Relaxed structures: LuVO4

Films of LuVO4 with (101) faces were cut to different thicknesses. Each has the bulk's composition, and bare surfaces. The in-plane lattice was held at the bulk's, and all atoms relaxed.

The (101) surface of LuVO4 (I41/a), 4.5 Å film, relaxed in HSE06:
12
Lattice="6.5495 0.0135 0 -1.8949 4.5942 0 0 0 16.3845" pbc="T T F"
O 4.954 1.14 6.151
O 0.491 3.098 6.2
V -0.824 2.369 6.986
Lu 2.349 3.812 6.979
O 4.549 3.642 7.401
O 2.538 1.78 7.908
O -0.324 1.821 8.477
O 2.32 4.567 8.984
V 3.038 1.232 9.398
Lu 4.519 4.396 9.406
O 1.723 0.504 10.185
O 3.809 2.475 10.233

The (101) surface of LuVO4 (I41/a), 4.5 Å film, relaxed in PBEsol:
12
Lattice="6.4953 -0.0003 0 -1.8889 4.5797 0 0 0 16.3845" pbc="T T F"
O 4.891 1.098 6.151
O 0.489 3.077 6.178
V -0.831 2.358 6.985
Lu 2.303 3.795 7.002
O 4.494 3.637 7.384
O 2.51 1.761 7.888
O -0.322 1.821 8.497
O 2.3 4.524 9.001
V 3.019 1.224 9.399
Lu 4.491 4.367 9.382
O 1.699 0.504 10.207
O 3.792 2.483 10.233

The (101) surface of LuVO4 (I41/a), 4.5 Å film, relaxed in r2SCAN:
12
Lattice="6.5232 0.0025 0 -1.895 4.5944 0 0 0 16.3845" pbc="T T F"
O 4.915 1.116 6.155
O 0.492 3.093 6.182
V -0.828 2.37 6.987
Lu 2.326 3.803 6.987
O 4.523 3.648 7.393
O 2.521 1.765 7.888
O -0.322 1.83 8.497
O 2.305 4.544 8.991
V 3.027 1.225 9.397
Lu 4.502 4.389 9.397
O 1.707 0.502 10.203
O 3.807 2.481 10.229

The (101) surface of LuVO4 (I41/a), 9.0 Å film, relaxed in HSE06:
24
Lattice="6.5495 0.0135 0 -1.8949 4.5942 0 0 0 20.8973" pbc="T T F"
O 5.463 1.207 6.37
O 0.516 3.39 6.708
Lu 2.629 3.863 6.898
O 2.409 1.589 7.182
V -0.617 2.405 7.447
O 4.537 3.404 7.823
O 4.244 0.407 8.646
V 2.691 1.152 8.756
O -0.004 1.824 8.967
O -0.133 4.549 9.596
O 2.681 2.583 9.66
Lu 4.177 4.407 9.93
Lu 0.785 3.015 10.968
O 4.176 0.246 11.237
O 5.096 2.873 11.301
O 0.312 0.991 11.93
V 4.166 1.677 12.141
O 2.614 2.421 12.251
O 0.426 4.018 13.074
V 0.925 0.41 13.451
O 4.449 1.24 13.716
Lu 2.334 3.559 13.999
O 4.446 4.033 14.189
O 1.395 1.622 14.528

The (101) surface of LuVO4 (I41/a), 9.0 Å film, relaxed in PBEsol:
24
Lattice="6.4953 -0.0003 0 -1.8889 4.5797 0 0 0 20.8973" pbc="T T F"
O 5.432 1.192 6.373
O 0.518 3.422 6.741
Lu 2.608 3.873 6.94
O 2.389 1.605 7.144
V -0.606 2.404 7.478
O 4.495 3.398 7.863
O 4.233 0.464 8.667
V 2.648 1.171 8.744
O 0.048 1.814 8.997
O 2.639 2.623 9.643
O -0.134 4.525 9.614
Lu 4.136 4.389 9.949
Lu 0.77 2.993 10.949
O 4.156 0.18 11.254
O 5.04 2.857 11.284
O 0.252 0.989 11.9
V 4.146 1.631 12.153
O 2.562 2.339 12.23
O 0.411 3.984 13.034
V 0.906 0.399 13.419
O 4.406 1.198 13.754
Lu 2.298 3.509 13.957
O 4.387 3.96 14.157
O 1.363 1.61 14.524

The (101) surface of LuVO4 (I41/a), 9.0 Å film, relaxed in r2SCAN:
24
Lattice="6.5232 0.0025 0 -1.895 4.5944 0 0 0 20.8973" pbc="T T F"
O 5.461 1.204 6.362
O 0.522 3.435 6.731
Lu 2.626 3.88 6.906
O 2.396 1.612 7.155
V -0.605 2.416 7.464
O 4.515 3.405 7.847
O 4.246 0.438 8.645
V 2.671 1.163 8.746
O 0.031 1.823 8.988
O -0.134 4.538 9.603
O 2.662 2.604 9.66
Lu 4.153 4.403 9.941
Lu 0.777 3.007 10.956
O 4.163 0.211 11.237
O 5.064 2.871 11.294
O 0.271 0.989 11.909
V 4.154 1.652 12.151
O 2.579 2.377 12.252
O 0.415 4.005 13.051
V 0.907 0.396 13.433
O 4.429 1.203 13.743
Lu 2.304 3.529 13.991
O 4.408 3.974 14.167
O 1.364 1.611 14.535

The (101) surface of LuVO4 (I41/a), 13.5 Å film, relaxed in HSE06:
36
Lattice="6.5495 0.0135 0 -1.8949 4.5942 0 0 0 25.41" pbc="T T F"
O 5.422 1.188 6.313
O 0.488 3.369 6.633
Lu 2.6 3.846 6.832
O 2.373 1.591 7.228
V -0.642 2.387 7.388
O 4.501 3.374 7.776
O 4.225 0.344 8.598
V 2.692 1.124 8.781
O -0.037 1.799 8.898
O -0.141 4.493 9.547
O 2.678 2.532 9.749
Lu 4.154 4.389 9.865
Lu 0.821 3.042 10.999
O 4.112 0.339 11.162
O 5.076 2.867 11.338
O 0.296 0.921 11.715
V 4.124 1.701 12.164
O 2.618 2.455 12.439
O 0.438 4.181 12.971
V 0.828 0.342 13.246
O 4.656 1.121 13.695
O 4.53 3.783 14.072
O 0.839 1.703 14.248
Lu 2.235 3.595 14.411
Lu 5.452 2.261 15.545
O 0.379 4.104 15.661
O 3.197 2.143 15.863
O 4.988 0.243 16.512
V 2.26 0.918 16.629
O 0.727 1.698 16.812
O 5.105 3.276 17.634
V 3.698 4.25 18.022
O 2.579 0.451 18.182
Lu 0.457 2.79 18.578
O 2.568 3.267 18.777
O 6.079 0.868 19.097

The (101) surface of LuVO4 (I41/a), 13.5 Å film, relaxed in PBEsol:
36
Lattice="6.4953 -0.0003 0 -1.8889 4.5797 0 0 0 25.41" pbc="T T F"
O 5.416 1.185 6.329
O 0.501 3.417 6.676
Lu 2.594 3.862 6.863
O 2.356 1.622 7.209
V -0.615 2.398 7.436
O 4.463 3.367 7.823
O 4.226 0.387 8.609
V 2.667 1.146 8.783
O 0.02 1.807 8.953
O -0.14 4.471 9.558
O 2.662 2.559 9.768
Lu 4.118 4.379 9.889
Lu 0.814 3.036 10.997
O 4.083 0.325 11.15
O 5.041 2.88 11.342
O 0.28 0.939 11.703
V 4.091 1.691 12.171
O 2.568 2.441 12.444
O 0.449 4.162 12.966
V 0.815 0.333 13.239
O 4.626 1.085 13.707
O 4.472 3.723 14.068
O 0.823 1.699 14.26
Lu 2.203 3.568 14.413
Lu 5.394 2.224 15.521
O 0.356 4.045 15.642
O 3.157 2.132 15.852
O 4.886 0.216 16.457
V 2.239 0.877 16.627
O 0.68 1.636 16.801
O 5.05 3.236 17.587
V 3.632 4.205 17.974
O 2.55 0.402 18.201
Lu 0.423 2.742 18.547
O 2.517 3.186 18.734
O 5.986 0.838 19.081

The (101) surface of LuVO4 (I41/a), 13.5 Å film, relaxed in r2SCAN:
36
Lattice="6.5232 0.0025 0 -1.895 4.5944 0 0 0 25.41" pbc="T T F"
O 5.438 1.192 6.314
O 0.501 3.423 6.659
Lu 2.607 3.866 6.835
O 2.364 1.622 7.207
V -0.617 2.406 7.415
O 4.485 3.375 7.803
O 4.235 0.372 8.59
V 2.682 1.14 8.775
O 0.006 1.812 8.934
O -0.139 4.487 9.549
O 2.675 2.551 9.761
Lu 4.135 4.392 9.878
Lu 0.819 3.043 10.993
O 4.102 0.33 11.146
O 5.057 2.884 11.34
O 0.284 0.938 11.707
V 4.107 1.696 12.167
O 2.586 2.448 12.446
O 0.447 4.179 12.964
V 0.822 0.337 13.243
O 4.644 1.095 13.703
O 4.499 3.745 14.07
O 0.826 1.703 14.264
Lu 2.214 3.584 14.417
Lu 5.421 2.238 15.532
O 0.358 4.076 15.649
O 3.172 2.14 15.861
O 4.922 0.221 16.476
V 2.246 0.893 16.635
O 0.693 1.661 16.82
O 5.071 3.254 17.607
V 3.65 4.221 17.995
O 2.564 0.411 18.203
Lu 0.426 2.761 18.575
O 2.532 3.204 18.751
O 6.013 0.843 19.096
